Relaxed structures: CaPtAs

The amount of Si in CaPtAs was varied, by putting it in place of one As atom (site 1 of 3) in cells of 36 and 18 atoms. In each cell the atoms and the lattice relaxed.

CaPtAs (I41md), relaxed in r2SCAN:
{"group": "I4_1md", "cell": {"a": 4.2, "c": 43.809}, "sites": [["As", "4a", 0, 0, 0.1944], ["As", "4a", 0, 0, 0.3616], ["As", "4a", 0, 0, 0.5278], ["Ca", "4a", 0, 0, 0.0001], ["Ca", "4a", 0, 0, 0.6671], ["Ca", "4a", 0, 0, 0.8336], ["Pt", "4a", 0, 0, 0.1387], ["Pt", "4a", 0, 0, 0.3063], ["Pt", "4a", 0, 0, 0.4722]]}

CaPtAs (I41md), relaxed in PBEsol:
{"group": "I4_1md", "cell": {"a": 4.161, "c": 43.811}, "sites": [["As", "4a", 0, 0, 0.1943], ["As", "4a", 0, 0, 0.3614], ["As", "4a", 0, 0, 0.5277], ["Ca", "4a", 0, 0, 0.0001], ["Ca", "4a", 0, 0, 0.667], ["Ca", "4a", 0, 0, 0.8337], ["Pt", "4a", 0, 0, 0.1389], ["Pt", "4a", 0, 0, 0.3063], ["Pt", "4a", 0, 0, 0.4724]]}

Si substituting for As (site 1 of 3) in CaPtAs (I41md), 8.33% Si, relaxed in r2SCAN:
36
Lattice="-4.1925 4.1876 0 -4.1924 -4.1875 0 2.0962 2.0937 21.933" pbc="T T T"
Ca -4.192 0 0.043
Ca 0 0 0.042
Pt -2.096 -2.094 1.056
Pt -2.096 2.094 1.218
As -4.164 -2.093 2.429
As -4.221 2.093 2.429
Ca -6.289 -0.024 3.627
Ca -2.096 0.024 3.627
Pt -4.177 -2.093 4.871
Pt -4.208 2.093 4.871
As -2.096 -2.094 6.088
As -2.096 2.094 6.058
Ca -4.192 0 7.297
Ca 0 0 7.299
Pt -2.096 -2.094 8.506
Pt -2.096 2.094 8.479
As -6.288 -0.006 9.745
As -2.097 0.007 9.745
Ca -4.194 2.094 10.971
Ca 0.001 2.093 10.971
Pt -2.096 -0.001 12.181
Pt -2.096 4.188 12.181
As -2.096 -2.094 13.425
As -2.096 2.094 13.423
Ca -4.192 0 14.604
Ca 0 0 14.612
Pt -2.096 -2.094 15.859
Pt -2.096 2.094 15.855
As -2.115 0.001 17.074
As -2.078 4.187 17.074
Ca -4.193 2.106 18.218
Ca 0 2.082 18.218
Pt -2.006 0 19.533
Pt -2.186 4.187 19.533
As -4.192 0 20.699
Si 0 0 20.69

Si substituting for As (site 1 of 3) in CaPtAs (I41md), 8.33% Si, relaxed in PBEsol:
36
Lattice="-4.1577 4.152 0 -4.1576 -4.152 0 2.0788 2.076 21.8862" pbc="T T T"
Ca -4.158 0 0.03
Ca 0 0 0.03
Pt -2.079 -2.076 1.067
Pt -2.079 2.076 1.212
As -4.13 -2.075 2.421
As -4.185 2.075 2.421
Ca -6.237 -0.022 3.623
Ca -2.078 0.022 3.623
Pt -4.144 -2.075 4.85
Pt -4.172 2.075 4.85
As -2.079 2.076 6.049
As -2.079 -2.076 6.076
Ca -4.158 0 7.276
Ca 0 0 7.278
Pt -2.079 -2.076 8.485
Pt -2.079 2.076 8.461
As -6.236 -0.006 9.726
As -2.079 0.006 9.726
Ca -4.159 2.076 10.947
Ca 0.001 2.076 10.947
Pt -2.079 0 12.15
Pt -2.078 4.152 12.15
As -2.079 -2.076 13.399
As -2.079 2.076 13.398
Ca -4.158 0 14.58
Ca 0 0 14.589
Pt -2.079 -2.076 15.821
Pt -2.079 2.076 15.818
As -2.102 0.001 17.044
As -2.056 4.151 17.044
Ca -4.158 2.091 18.19
Ca 0 2.061 18.19
Pt -2.004 0 19.487
Pt -2.154 4.152 19.487
Si 0 0 20.648
As -4.158 0 20.66

Si substituting for As (site 1 of 3) in CaPtAs (I41md), 16.7% Si, relaxed in r2SCAN:
18
Lattice="0 -4.1987 0 -4.1697 0 0 2.0848 -2.0993 -21.8973" pbc="T T T"
Ca -2.085 -2.099 -21.848
Pt 0 -4.199 -20.82
As -2.085 -4.199 -19.492
Ca 0 -2.099 -18.289
Pt -2.085 -4.199 -17.053
As 0 -4.199 -15.835
Ca -2.085 -2.099 -14.626
Pt 0 -4.199 -13.412
As 0 -2.099 -12.162
Ca -2.085 -4.199 -10.945
Pt 0 -2.099 -9.722
As 0 -4.199 -8.493
Ca -2.085 -2.099 -7.289
Pt 0 -4.199 -6.056
As 0 -2.099 -4.838
Ca -2.085 -4.199 -3.709
Pt 0 -2.099 -2.356
Si -2.085 -2.099 -1.237

Si substituting for As (site 1 of 3) in CaPtAs (I41md), 16.7% Si, relaxed in PBEsol:
18
Lattice="0 -4.1653 0 -4.1358 0 0 2.0679 -2.0827 -21.8471" pbc="T T T"
Ca -2.068 -2.083 -21.807
Pt 0 -4.165 -20.763
As -2.068 -4.165 -19.452
Ca 0 -2.083 -18.241
Pt -2.068 -4.165 -17.025
As 0 -4.165 -15.796
Ca -2.068 -2.083 -14.598
Pt 0 -4.165 -13.381
As 0 -2.083 -12.133
Ca -2.068 -4.165 -10.92
Pt 0 -2.083 -9.705
As 0 -4.165 -8.469
Ca -2.068 -2.083 -7.266
Pt 0 -4.165 -6.045
As 0 -2.083 -4.822
Ca -2.068 -4.165 -3.691
Pt 0 -2.083 -2.358
Si -2.068 -2.083 -1.232
